Relaxed structures: Ga5Al2As6Sb

One point defect at a time was put into Ga5Al2As6Sb: Ga-on-Al antisite (next to 4 As); Sb-on-As antisite (site 6 of 6). The perfect cell has 42 atoms. Its lattice was held, and the atoms relaxed.

Ga5Al2As6Sb (Cm), relaxed in HSE06:
{"group": "Cm", "cell": {"a": 7.049, "b": 4.067, "c": 23.377, "beta": 95.72}, "sites": [["Al", "2a", 0.2134, 0.5, 0.1401], ["Al", "2a", 0.3599, 0.5, 0.5795], ["As", "2a", 0.0354, 0, 0.1062], ["As", "2a", 0.1085, 0.5, 0.8255], ["As", "2a", 0.2487, 0.5, 0.246], ["As", "2a", 0.3219, 0, 0.9657], ["As", "2a", 0.3951, 0.5, 0.6851], ["As", "2a", 0.4621, 0, 0.3864], ["Ga", "2a", 0.0001, 0, 0.0002], ["Ga", "2a", 0.0733, 0.5, 0.7197], ["Ga", "2a", 0.1403, 0, 0.4208], ["Ga", "2a", 0.2867, 0, 0.8599], ["Ga", "2a", 0.4269, 0, 0.2806], ["Sb", "2a", 0.1782, 0, 0.5344]]}

Ga5Al2As6Sb (started in Cm), relaxed in PBEsol (doubtful: it relaxed to a cell whose proportions differ from the given one's by over 8%):
42
Lattice="6.081 3.5106 0.0002 -0.0002 7.0216 -0.0002 0.0012 -2.3412 23.1998" pbc="T T T"
Ga 0 0 0
Ga 2.027 3.511 0
Ga 4.054 7.022 0
As 2.027 1.171 0.795
As 0 4.681 0.795
As 4.054 4.681 0.795
Ga 2.027 1.17 3.246
Ga 0 4.681 3.246
Ga 4.054 4.681 3.246
As 0 2.34 4.041
As 4.054 2.34 4.041
As 2.027 5.851 4.041
Ga 0 2.34 6.49
Ga 4.054 2.34 6.49
Ga 2.027 5.851 6.49
As 0 -0.001 7.29
As 2.027 3.51 7.29
As 4.054 7.021 7.29
Al 0 0 9.739
Al 2.027 3.511 9.739
Al 4.054 7.021 9.739
Sb 2.028 1.17 10.817
Sb 0 4.681 10.817
Sb 4.054 4.681 10.817
Ga 2.028 1.17 13.453
Ga 0.001 4.681 13.453
Ga 4.055 4.681 13.453
As 0.001 2.34 14.244
As 4.055 2.34 14.244
As 2.028 5.851 14.244
Ga 0.001 2.34 16.697
Ga 4.055 2.34 16.697
Ga 2.028 5.851 16.697
As 0.001 0 17.493
As 2.028 3.511 17.493
As 4.055 7.021 17.493
Al 0.001 -0.001 19.953
Al 2.028 3.51 19.953
Al 4.055 7.02 19.953
As 2.028 1.169 20.741
As 0.001 4.68 20.741
As 4.055 4.68 20.741

Ga5Al2As6Sb (Cm), relaxed in r2SCAN:
{"group": "Cm", "cell": {"a": 7.032, "b": 4.061, "c": 23.348, "beta": 95.78}, "sites": [["Al", "2a", 0.1401, 0, 0.4204], ["Al", "2a", 0.2867, 0, 0.86], ["As", "2a", 0.0379, 0.5, 0.6138], ["As", "2a", 0.1049, 0, 0.3147], ["As", "2a", 0.1781, 0.5, 0.0343], ["As", "2a", 0.2514, 0, 0.7541], ["As", "2a", 0.3915, 0, 0.1744], ["As", "2a", 0.4647, 0.5, 0.8939], ["Ga", "2a", 0.0731, 0.5, 0.7194], ["Ga", "2a", 0.2134, 0.5, 0.14], ["Ga", "2a", 0.3598, 0.5, 0.5794], ["Ga", "2a", 0.4267, 0, 0.28], ["Ga", "2a", 0.5, 0.5, 0.9999], ["Sb", "2a", 0.3219, 0.5, 0.4657]]}

A neutral Ga-on-Al antisite (next to 4 As) in Ga5Al2As6Sb (Cm), 42-atom cell, relaxed in HSE06:
42
Lattice="6.1026 3.5215 0.0014 -0.0016 7.0458 -0.0014 0.0083 -2.3531 23.2607" pbc="T T T"
As 2.034 1.174 0.799
As -0.001 4.697 0.798
As 4.068 4.696 0.799
Ga 2.035 1.173 3.26
Ga 0 4.697 3.259
Ga 4.069 4.696 3.26
As 0.001 2.348 4.059
As 4.07 2.347 4.061
As 2.034 5.87 4.059
Ga 0.001 2.347 6.52
Ga 4.07 2.346 6.522
Ga 2.035 5.87 6.52
As 0.002 -0.001 7.325
As 2.036 3.521 7.325
As 4.07 7.043 7.325
Al 0.003 -0.002 9.782
Al 2.037 3.521 9.782
Al 4.07 7.043 9.782
Sb 2.038 1.172 10.829
Sb 0.002 4.695 10.828
Sb 4.071 4.694 10.829
Ga 2.039 1.171 13.471
Ga 0.004 4.695 13.47
Ga 4.073 4.694 13.471
As 0.004 2.346 14.272
As 4.073 2.345 14.273
As 2.038 5.868 14.272
Ga 0.006 2.345 16.733
Ga 4.074 2.346 16.734
Ga 2.038 5.867 16.733
As 0.006 -0.003 17.539
As 2.04 3.519 17.539
As 4.073 7.042 17.534
Al 0.007 -0.004 20
Al 2.04 3.518 20
Ga 4.074 7.041 19.997
As 2.04 1.17 20.793
As 0.008 4.694 20.791
As 4.075 4.69 20.793
Ga 2.043 1.169 23.257
Ga 6.11 1.168 23.259
Ga 4.076 4.693 23.257

A neutral Ga-on-Al antisite (next to 4 As) in Ga5Al2As6Sb (Cm), 42-atom cell, relaxed in PBEsol (doubtful: it relaxed to a cell whose proportions differ from the given one's by over 8%):
42
Lattice="6.081 3.5106 0.0002 -0.0002 7.0216 -0.0002 0.0012 -2.3412 23.1998" pbc="T T T"
Ga 2.029 3.51 -0.001
Ga 6.079 3.51 -0.001
Ga 4.054 7.024 -0.001
As 2.026 1.17 0.794
As 0.001 4.681 0.794
As 4.054 4.682 0.794
Ga 2.027 1.17 3.245
Ga 0 4.681 3.245
Ga 4.054 4.681 3.245
As 0 2.34 4.041
As 4.054 2.34 4.04
As 2.027 5.851 4.041
Ga 0 2.34 6.49
Ga 4.054 2.34 6.49
Ga 2.027 5.851 6.49
As 0 -0.001 7.289
As 2.027 3.51 7.289
As 4.054 7.021 7.29
Al 0 0 9.739
Al 2.027 3.511 9.739
Al 4.054 7.021 9.739
Sb 2.028 1.17 10.817
Sb 0.001 4.681 10.817
Sb 4.055 4.68 10.817
Ga 2.027 1.17 13.453
Ga 0.001 4.681 13.453
Ga 4.055 4.681 13.453
As 4.055 2.339 14.245
As 2.028 5.852 14.245
As 6.081 5.852 14.245
Ga 0.001 2.34 16.698
Ga 4.055 2.341 16.698
Ga 2.027 5.851 16.698
As 0.001 0 17.494
As 2.028 3.511 17.494
As 4.055 7.022 17.494
Ga 4.055 7.021 19.949
Al 0.001 -0.001 19.952
Al 2.028 3.51 19.952
As 2.031 1.168 20.743
As 4.055 4.683 20.743
As 6.079 8.189 20.743

A neutral Ga-on-Al antisite (next to 4 As) in Ga5Al2As6Sb (Cm), 42-atom cell, relaxed in r2SCAN:
42
Lattice="6.0911 3.5179 -0.0005 0.001 7.034 0.0005 -0.0035 -2.3428 23.2288" pbc="T T T"
As 2.03 1.173 0.797
As 0.001 4.689 0.798
As 4.061 4.691 0.797
Ga 2.03 1.173 3.252
Ga 0 4.689 3.253
Ga 4.061 4.69 3.252
As 4.06 2.345 4.05
As 0 2.345 4.05
As 2.031 5.862 4.05
Ga -0.001 2.345 6.505
Ga 4.06 2.345 6.504
Ga 2.03 5.862 6.505
As -0.001 0 7.31
As 2.03 3.518 7.31
As 4.06 7.035 7.31
Al -0.001 0.001 9.764
Al 2.029 3.518 9.765
Al 4.06 7.035 9.765
Sb 2.029 1.173 10.819
Sb -0.001 4.69 10.819
Sb 4.06 4.691 10.819
Ga 2.028 1.174 13.458
Ga -0.001 4.691 13.459
Ga 4.059 4.691 13.458
As -0.002 2.346 14.258
As 4.059 2.346 14.258
As 2.03 5.864 14.258
Ga -0.001 2.346 16.713
Ga 4.058 2.348 16.712
Ga 2.028 5.863 16.713
As -0.002 0.002 17.517
As 2.028 3.519 17.517
As 4.059 7.036 17.514
Al -0.003 0.001 19.975
Al 2.028 3.519 19.975
Ga 4.059 7.036 19.973
As 2.027 1.174 20.767
As -0.002 4.691 20.767
As 4.058 4.691 20.767
Ga 2.029 1.173 23.226
Ga 6.086 1.174 23.226
Ga 4.058 4.694 23.226

A neutral Sb-on-As antisite (site 6 of 6) in Ga5Al2As6Sb (Cm), 42-atom cell, relaxed in HSE06:
42
Lattice="6.1026 3.5215 0.0014 -0.0016 7.0458 -0.0014 0.0083 -2.3531 23.2607" pbc="T T T"
As 2.035 1.174 0.799
Sb -0.001 4.697 0.793
As 4.068 4.696 0.799
Ga 2.035 1.173 3.273
Ga 4.069 4.696 3.273
Ga 0 4.697 3.389
As 0.001 2.331 4.102
As 4.055 2.355 4.104
As 2.049 5.879 4.103
Ga 0.001 2.332 6.556
Ga 4.057 2.354 6.558
Ga 2.048 5.877 6.556
As 0.002 -0.011 7.352
As 2.027 3.526 7.352
As 4.078 7.048 7.352
Al 0.003 -0.005 9.8
Al 2.033 3.522 9.8
Al 4.074 7.045 9.8
Sb 2.038 1.172 10.835
Sb 0.002 4.696 10.845
Sb 4.071 4.694 10.835
Ga 2.04 1.17 13.47
Ga 0.004 4.696 13.476
Ga 4.071 4.693 13.47
As 0.004 2.345 14.256
As 4.073 2.345 14.268
As 2.039 5.869 14.266
Ga 0.005 2.345 16.706
Ga 4.073 2.345 16.722
Ga 2.039 5.868 16.721
As 0.006 0.003 17.513
As 2.034 3.516 17.513
As 4.079 7.039 17.513
Al 0.007 0.002 19.966
Al 2.035 3.515 19.966
Al 4.079 7.038 19.966
As 2.056 1.161 20.746
As 0.006 4.709 20.745
As 4.061 4.684 20.745
Ga 0.008 -2.238 23.203
Ga 2.142 1.112 23.203
Ga 3.976 4.634 23.203

A neutral Sb-on-As antisite (site 6 of 6) in Ga5Al2As6Sb (Cm), 42-atom cell, relaxed in PBEsol (doubtful: it relaxed to a cell whose proportions differ from the given one's by over 8%):
42
Lattice="6.081 3.5106 0.0002 -0.0002 7.0216 -0.0002 0.0012 -2.3412 23.1998" pbc="T T T"
As 2.027 1.17 0.797
Sb 0 4.681 0.792
As 4.054 4.681 0.797
Ga 2.027 1.17 3.259
Ga 4.054 4.681 3.259
Ga 0 4.681 3.38
As 0 2.323 4.084
As 4.039 2.349 4.085
As 2.042 5.86 4.085
Ga 0 2.323 6.527
Ga 4.04 2.348 6.528
Ga 2.042 5.859 6.528
As 0 -0.012 7.316
As 2.017 3.515 7.316
As 4.064 7.026 7.316
Al 0 -0.004 9.758
Al 2.022 3.513 9.758
Al 4.059 7.024 9.758
Sb 2.029 1.169 10.822
Sb 0 4.682 10.836
Sb 4.054 4.68 10.822
Ga 2.03 1.169 13.45
Ga 0.001 4.683 13.46
Ga 4.053 4.68 13.45
As 0.001 2.339 14.225
As 4.053 2.341 14.238
As 2.029 5.852 14.238
Ga 0.001 2.339 16.667
Ga 4.054 2.341 16.685
Ga 2.029 5.852 16.685
As 0.001 0.006 17.466
As 2.021 3.507 17.466
As 4.061 7.018 17.466
Al 0.001 0.006 19.918
Al 2.022 3.506 19.918
Al 4.061 7.017 19.918
As 2.042 1.161 20.696
As 0.001 4.696 20.697
As 4.041 4.671 20.696
Ga 0.001 -2.224 23.144
Ga 2.13 1.111 23.144
Ga 3.954 4.622 23.144

A neutral Sb-on-As antisite (site 6 of 6) in Ga5Al2As6Sb (Cm), 42-atom cell, relaxed in r2SCAN:
42
Lattice="6.0911 3.5179 -0.0005 0.001 7.034 0.0005 -0.0035 -2.3428 23.2288" pbc="T T T"
As 2.03 1.173 0.797
Sb 0.001 4.69 0.795
As 4.061 4.69 0.797
Ga 2.03 1.173 3.265
Ga 4.061 4.69 3.265
Ga 0 4.69 3.386
As 0 2.328 4.094
As 4.045 2.354 4.094
As 2.045 5.871 4.095
Ga 0 2.329 6.541
Ga 4.046 2.353 6.541
Ga 2.044 5.87 6.542
As -0.001 -0.01 7.336
As 2.021 3.523 7.336
As 4.07 7.04 7.336
Al -0.001 -0.003 9.783
Al 2.025 3.52 9.783
Al 4.064 7.037 9.783
Sb 2.03 1.173 10.824
Sb -0.001 4.691 10.836
Sb 4.059 4.69 10.824
Ga 2.03 1.173 13.455
Ga -0.001 4.692 13.464
Ga 4.058 4.69 13.455
As -0.002 2.345 14.241
As 4.058 2.347 14.251
As 2.03 5.864 14.252
Ga -0.002 2.345 16.684
Ga 4.058 2.347 16.699
Ga 2.03 5.864 16.699
As -0.002 0.007 17.49
As 2.022 3.516 17.49
As 4.065 7.033 17.49
Al -0.003 0.007 19.942
Al 2.022 3.515 19.942
Al 4.064 7.033 19.942
As 2.042 1.165 20.72
As -0.002 4.707 20.721
As 4.043 4.682 20.72
Ga -0.003 -2.226 23.172
Ga 2.128 1.116 23.172
Ga 3.957 4.634 23.172
